Relaxed structures: W3MoSe8

One point defect at a time was put into W3MoSe8: Se vacancy (site 2 of 4); W-on-Se antisite (site 2 of 4); Se vacancy (site 4 of 4). The perfect cell has 24 atoms. Its lattice was held, and the atoms relaxed.

A neutral Se vacancy (site 2 of 4) in W3MoSe8 (Pmm2), 24-atom cell, relaxed in rev-vdW-DF2 (VASP):
23
Lattice="0 0 -6.6056 0 5.7211 3.3028 13.0745 0 0" pbc="T T T"
W 0.017 0.953 -4.954
Se 4.84 0.955 -4.954
Se 8.206 0.955 -4.954
W 0.009 3.863 -3.388
Se 1.687 1.905 -3.306
Mo 6.522 1.902 -3.303
Se 11.434 1.924 -3.272
Se 4.843 3.816 -3.307
Se 8.205 3.812 -3.301
W 0.009 0.854 -1.651
Se 4.841 0.95 -1.651
Se 8.207 0.958 -1.651
Se 11.434 4.732 -1.651
Se 1.687 4.771 -1.651
W 6.522 4.774 -1.651
Se 1.687 1.905 0.003
Mo 6.522 1.902 0
Se 11.434 1.924 -0.031
Se 4.843 3.816 0.004
Se 8.205 3.812 -0.002
W 0.009 3.863 0.086
W 6.529 4.774 1.651
Se 11.325 4.767 1.651

A neutral W-on-Se antisite (site 2 of 4) in W3MoSe8 (Pmm2), 24-atom cell, relaxed in rev-vdW-DF2 (VASP):
24
Lattice="0 0 -6.6056 0 5.7211 3.3028 13.0745 0 0" pbc="T T T"
Se 4.78 0.945 -4.954
Se 8.157 0.946 -4.954
W 0.033 0.962 -4.954
W 0.085 3.885 -3.412
Se 1.743 1.903 -3.322
Mo 6.461 1.889 -3.307
Se 11.447 1.92 -3.298
Se 4.787 3.815 -3.32
Se 8.157 3.799 -3.294
W 0.08 0.841 -1.651
Se 4.78 0.922 -1.651
Se 8.16 0.955 -1.651
Se 1.744 4.798 -1.651
W 6.465 4.771 -1.651
Se 11.449 4.769 -1.651
Se 1.743 1.903 0.019
Mo 6.461 1.889 0.004
Se 11.447 1.92 -0.004
Se 4.787 3.815 0.017
Se 8.157 3.799 -0.008
W 0.085 3.885 0.109
W 1.897 4.784 1.651
W 6.495 4.764 1.651
Se 11.344 4.776 1.651

A neutral Se vacancy (site 4 of 4) in W3MoSe8 (Pmm2), 24-atom cell, relaxed in rev-vdW-DF2 (VASP):
23
Lattice="0 0 -6.6056 0 5.7211 3.3028 13.0745 0 0" pbc="T T T"
W 0.009 1.003 -5.04
Se 4.842 0.957 -4.958
Se 8.207 0.953 -4.952
Se 1.687 1.911 -3.303
Mo 6.522 1.902 -3.303
Se 11.434 1.871 -3.303
W 0.017 3.814 -3.303
Se 4.843 3.813 -3.303
Se 8.204 3.813 -3.303
Se 8.207 0.953 -1.654
Se 1.687 4.766 -1.655
W 6.522 4.774 -1.651
W 0.009 1.003 -1.566
Se 4.842 0.957 -1.647
Se 11.433 4.785 -1.621
Mo 6.529 1.902 0
Se 11.325 1.907 0
W 0.009 3.715 0
Se 4.843 3.808 0
Se 8.205 3.816 0
Se 11.433 4.785 1.621
Se 1.687 4.766 1.655
W 6.522 4.774 1.651
